Relaxed structures: AgCu3Al

In AgCu3Al, every Ag atom was replaced by Ni or Pt. Each began in the structure of AgCu3Al, and the atoms and the lattice relaxed within its symmetry.

NiCu3Al (R3m), held on the lattice of AgCu3Al, spin-polarized, relaxed in PBE (VASP):
{"group": "R3m", "cell": {"a": 2.75, "c": 32.014}, "sites": [["Al", "3a", 0, 0, 0.5996], ["Cu", "3a", 0, 0, 0.0014], ["Cu", "3a", 0, 0, 0.1976], ["Cu", "3a", 0, 0, 0.402], ["Ni", "3a", 0, 0, 0.7995]]}
